Relaxed structures: SrCuP

Films of SrCuP with (11-20) faces were cut to different thicknesses. Each has the bulk's composition, and bare surfaces. Indices refer to the conventional cell of the ordered crystal (P-6m2). The in-plane lattice was held at the bulk's, and all atoms relaxed.

The (11-20) surface of SrCuP (P-6m2), 6.1 Å film, relaxed in r2SCAN:
9
Lattice="4.3381 0 0 0 7.0521 0 0 0 17.0342" pbc="T T F"
Sr 0 3.736 6.383
P 2.169 5.814 6.448
Cu 2.169 0.949 6.877
P 2.169 2.51 8.517
Cu 2.169 4.788 8.517
Sr 0 6.965 8.517
Cu 2.169 0.949 10.158
P 2.169 5.814 10.586
Sr 0 3.736 10.651

The (11-20) surface of SrCuP (P-6m2), 6.1 Å film, relaxed in PBEsol:
9
Lattice="4.3013 0 0 0 6.9754 0 0 0 17.0342" pbc="T T F"
Sr 0 3.681 6.411
P 2.151 5.744 6.452
Cu 2.151 0.946 6.875
P 2.151 2.49 8.517
Cu 2.151 4.749 8.517
Sr 0 6.896 8.517
Cu 2.151 0.946 10.159
Sr 0 3.681 10.624
P 2.151 5.744 10.582

The (11-20) surface of SrCuP (P-6m2), 10.1 Å film, relaxed in r2SCAN:
15
Lattice="4.3381 0 0 0 7.0521 0 0 0 21.0685" pbc="T T F"
Sr 0 3.705 6.361
P 2.169 5.794 6.481
Cu 2.169 0.933 6.805
P 2.169 2.435 8.473
Cu 2.169 4.741 8.523
Sr 0 7.025 8.506
Cu 2.169 1.198 10.534
Sr 0 3.573 10.534
P 2.169 5.907 10.534
Cu 2.169 4.741 12.545
P 2.169 2.435 12.595
Sr 0 7.025 12.562
Cu 2.169 0.933 14.264
P 2.169 5.794 14.588
Sr 0 3.705 14.708

The (11-20) surface of SrCuP (P-6m2), 10.1 Å film, relaxed in PBEsol:
15
Lattice="4.3013 0 0 0 6.9754 0 0 0 21.0685" pbc="T T F"
Sr 0 3.645 6.408
P 2.151 5.72 6.506
Cu 2.151 0.928 6.821
P 2.151 2.41 8.498
Cu 2.151 4.696 8.542
Sr 0 6.954 8.525
Cu 2.151 1.195 10.534
Sr 0 3.541 10.534
P 2.151 5.85 10.534
Cu 2.151 4.696 12.526
Sr 0 6.954 12.543
P 2.151 2.41 12.571
Cu 2.151 0.928 14.247
P 2.151 5.72 14.563
Sr 0 3.645 14.66

The (11-20) surface of SrCuP (P-6m2), 14.1 Å film, relaxed in r2SCAN:
21
Lattice="4.3381 0 0 0 7.0521 0 0 0 25.1027" pbc="T T F"
Sr 0 3.69 6.344
P 2.169 5.781 6.484
Cu 2.169 0.924 6.775
P 2.169 2.419 8.444
Cu 2.169 4.727 8.525
Sr 0 7.014 8.488
Cu 2.169 1.196 10.506
Sr 0 3.56 10.5
P 2.169 5.902 10.541
Sr 0 0.031 12.551
P 2.169 2.389 12.551
Cu 2.169 4.729 12.551
Cu 2.169 1.196 14.597
Sr 0 3.56 14.602
P 2.169 5.902 14.562
Cu 2.169 4.727 16.578
Sr 0 7.014 16.614
P 2.169 2.419 16.658
Cu 2.169 0.924 18.328
P 2.169 5.781 18.619
Sr 0 3.69 18.759

The (11-20) surface of SrCuP (P-6m2), 14.1 Å film, relaxed in PBEsol:
21
Lattice="4.3013 0 0 0 6.9754 0 0 0 25.1027" pbc="T T F"
Sr 0 3.628 6.412
P 2.151 5.706 6.533
Cu 2.151 0.919 6.81
P 2.151 2.392 8.489
Sr 0 6.94 8.529
Cu 2.151 4.681 8.567
Cu 2.151 1.192 10.524
Sr 0 3.524 10.522
P 2.151 5.841 10.562
Sr 0 0.035 12.551
P 2.151 2.364 12.551
Cu 2.151 4.684 12.551
P 2.151 5.841 14.541
Cu 2.151 1.192 14.578
Sr 0 3.524 14.581
Cu 2.151 4.681 16.536
P 2.151 2.392 16.613
Sr 0 6.94 16.574
Cu 2.151 0.919 18.292
P 2.151 5.706 18.57
Sr 0 3.628 18.691

The (11-20) surface of SrCuP (P-6m2), 18.2 Å film, relaxed in r2SCAN:
27
Lattice="4.3381 0 0 0 7.0521 0 0 0 29.137" pbc="T T F"
Sr 0 3.681 6.325
P 2.169 5.773 6.472
Cu 2.169 0.918 6.752
P 2.169 2.41 8.422
Cu 2.169 4.719 8.512
Sr 0 7.007 8.469
Cu 2.169 1.191 10.483
Sr 0 3.551 10.478
P 2.169 5.894 10.529
Sr 0 0.024 12.533
P 2.169 2.379 12.521
Cu 2.169 4.726 12.546
Cu 2.169 1.202 14.568
Sr 0 3.551 14.568
P 2.169 5.9 14.568
Sr 0 0.024 16.604
P 2.169 2.379 16.616
Cu 2.169 4.726 16.591
P 2.169 5.894 18.608
Cu 2.169 1.191 18.654
Sr 0 3.551 18.659
Cu 2.169 4.719 20.625
P 2.169 2.41 20.715
Sr 0 7.007 20.668
Cu 2.169 0.918 22.385
P 2.169 5.773 22.665
Sr 0 3.681 22.812

The (11-20) surface of SrCuP (P-6m2), 18.2 Å film, relaxed in PBEsol:
27
Lattice="4.3013 0 0 0 6.9754 0 0 0 29.137" pbc="T T F"
Sr 0 3.62 6.412
P 2.151 5.699 6.54
Cu 2.151 0.913 6.807
P 2.151 2.384 8.487
Sr 0 6.933 8.529
Cu 2.151 4.672 8.573
Cu 2.151 1.184 10.52
Sr 0 3.515 10.521
P 2.151 5.833 10.57
P 2.151 2.353 12.541
Sr 0 0.026 12.554
Cu 2.151 4.679 12.566
Cu 2.151 1.195 14.568
Sr 0 3.515 14.568
P 2.151 5.837 14.568
Sr 0 0.026 16.583
P 2.151 2.353 16.596
Cu 2.151 4.679 16.571
Cu 2.151 1.184 18.617
Sr 0 3.515 18.616
P 2.151 5.833 18.567
Cu 2.151 4.672 20.564
Sr 0 6.933 20.608
P 2.151 2.384 20.65
Cu 2.151 0.913 22.33
P 2.151 5.699 22.597
Sr 0 3.62 22.725
